Relaxed structures: SnSiGe2

In SnSiGe2, every Si atom was replaced by Ta or Pb. Each began in the structure of SnSiGe2, and the atoms and the lattice relaxed within its symmetry.

SnSiGe2 (Cm), relaxed in r2SCAN (VASP):
{"group": "Cm", "cell": {"a": 15.306, "b": 4.1, "c": 9.853, "beta": 105.92}, "sites": [["Ge", "2a", 0.0606, 0.5, 0.1265], ["Ge", "2a", 0.118, 0.5, 0.7353], ["Ge", "2a", 0.2195, 0, 0.4243], ["Ge", "2a", 0.2778, 0, 0.0576], ["Ge", "2a", 0.3779, 0.5, 0.786], ["Ge", "2a", 0.4441, 0.5, 0.3703], ["Si", "2a", 0.1534, 0, 0.1772], ["Si", "2a", 0.2623, 0.5, 0.9119], ["Si", "2a", 0.431, 0, 0.2302], ["Sn", "2a", 0.1, 0, 0.5669], ["Sn", "2a", 0.3205, 0.5, 0.5085], ["Sn", "2a", 0.4847, 0, 0.8553]]}

SnSiGe2 (Cm), relaxed in PBEsol (GPAW):
{"group": "Cm", "cell": {"a": 15.286, "b": 4.1, "c": 9.838, "beta": 105.88}, "sites": [["Ge", "2a", 0.0607, 0.5, 0.1267], ["Ge", "2a", 0.1175, 0.5, 0.7347], ["Ge", "2a", 0.2198, 0, 0.4244], ["Ge", "2a", 0.2779, 0, 0.0576], ["Ge", "2a", 0.378, 0.5, 0.786], ["Ge", "2a", 0.4443, 0.5, 0.3707], ["Si", "2a", 0.1533, 0, 0.1764], ["Si", "2a", 0.2621, 0.5, 0.9122], ["Si", "2a", 0.4308, 0, 0.2302], ["Sn", "2a", 0.1001, 0, 0.5667], ["Sn", "2a", 0.3209, 0.5, 0.509], ["Sn", "2a", 0.4846, 0, 0.8555]]}

SnPbGe2 (Cm), relaxed in PBEsol (GPAW):
{"group": "Cm", "cell": {"a": 16.241, "b": 4.377, "c": 10.452, "beta": 105.66}, "sites": [["Ge", "2a", 0.0538, 0.5, 0.1054], ["Ge", "2a", 0.1092, 0.5, 0.7187], ["Ge", "2a", 0.2229, 0, 0.4508], ["Ge", "2a", 0.2777, 0, 0.0552], ["Ge", "2a", 0.3919, 0.5, 0.7749], ["Ge", "2a", 0.4446, 0.5, 0.3944], ["Pb", "2a", 0.1524, 0, 0.1825], ["Pb", "2a", 0.2646, 0.5, 0.9], ["Pb", "2a", 0.4307, 0, 0.2375], ["Sn", "2a", 0.0965, 0, 0.5707], ["Sn", "2a", 0.3193, 0.5, 0.5156], ["Sn", "2a", 0.4864, 0, 0.8443]]}
